Relaxed structures: Mg2VO4

In Mg2VO4, the spins of the V atoms were started parallel, alternating in sign from one plane of V to the next, or absent. Indices refer to the conventional cell of the ordered crystal (Fd-3m). The atoms, the lattice and the sizes of the moments relaxed in each state.

Mg2VO4 (Fd-3m), spins ferromagnetic, relaxed in LDA (VASP):
{"group": "Fd-3m", "origin": 2, "cell": {"a": 8.241}, "sites": [["Mg", "16d", 0, 0, 0.5], ["O", "32e", 0.0011, 0.0011, 0.7489], ["V", "8a", 0.125, 0.125, 0.125]]}

Mg2VO4 (Fd-3m), spins alternating (001) planes, relaxed in LDA (VASP):
{"group": "Fd-3m", "origin": 2, "cell": {"a": 8.24}, "sites": [["Mg", "16c", 0, 0, 0], ["O", "32e", 0.0012, 0.0012, 0.2488], ["V", "8b", 0.125, 0.125, 0.625]]}

Mg2VO4 (Fd-3m), no spin, relaxed in LDA (VASP):
{"group": "Fd-3m", "origin": 2, "cell": {"a": 8.24}, "sites": [["Mg", "16c", 0, 0, 0], ["O", "32e", 0.001, 0.001, 0.249], ["V", "8b", 0.125, 0.125, 0.625]]}
